Hexagonal LiYbCd from first principles

This crystal was modelled from LiYbPb (P-6m2) by replacing Pb by Cd.

Method
VASP relaxed the cell in r2SCAN, with PBE PAW potentials (Li_sv, Cd, Yb_2), a 520 eV cutoff, Gaussian smearing of 0.1 eV. A copy was also relaxed with PBEsol (VASP) and the machine-learned potential MACE-MPA-0.

Computing times, on virtual CPUs of a shared Intel Xeon server
Method | k-points | One run
r2SCAN (VASP) | 8×8×3 | 3.3 min on 2 CPUs
PBEsol (VASP) | 8×8×3 | 93 s on 1 CPU
SCAN (VASP) | 8×8×3 | 8.9 min on 1 CPU
r2SCAN-L (VASP) | 8×8×3 | 33 min on 1 CPU
MACE-MPA-0 | n/a | under 1 s on 1 CPU
One run is the wall time to compute the 9-atom cell from scratch, at fixed geometry with those k-points, plus any analysis of its bands, orbitals and charges, which differs between methods.

r2SCAN: The 4f electrons are frozen in the core as in Yb2+, so there are no 4f levels or moments. PBEsol: The 4f electrons are frozen in the core as in Yb2+, so there are no 4f levels or moments. r2SCAN (VASP): With the Yb_2 pseudopotential, volumes can be far from those in all-electron runs with the same functional: YbO's is 5% smaller and YbF2's over 10% smaller, while YbS's is 4% larger. PBEsol (VASP): With the Yb_2 pseudopotential, volumes can be far from those in all-electron runs with the same functional: YbO's is 5% smaller and YbF2's over 10% smaller, while YbS's is 4% larger. The density of states is a broadened average over interpolated bands, and can be 20% or more from the value at the Fermi level itself.

Structure
The crystal is hexagonal (P-6m2). Its primitive cell in extended XYZ format, in Å:
9
Lattice="4.922 0 0 -2.461 4.2626 0 0 0 10.7377" pbc="T T T"
Li 0 0 0
Li 0 2.842 3.512
Li 0 2.842 7.226
Yb 2.461 1.421 5.369
Yb 2.461 1.421 1.786
Yb 2.461 1.421 8.952
Cd 0 2.842 0
Cd 0 0 3.602
Cd 0 0 7.136

Properties
Formation energy (eV/atom): r2SCAN gives −0.237, PBEsol gives −0.205, MACE-MPA-0 gives −0.216
Volume per atom (Å³): r2SCAN gives 25.03, PBEsol gives 24.08, MACE-MPA-0 gives 25.56
Bulk modulus (GPa): MACE-MPA-0 gives 23
Density of states at E_F (states/eV per atom): r2SCAN gives 0.68, PBEsol gives 0.74

It has no band gap in r2SCAN, and the states at the Fermi level are mainly Yb d, Yb p and Cd p.

Stability
At 0 K, MACE-MPA-0 finds it unstable, with imaginary vibration in a supercell of 36 atoms (down to 38i cm⁻¹).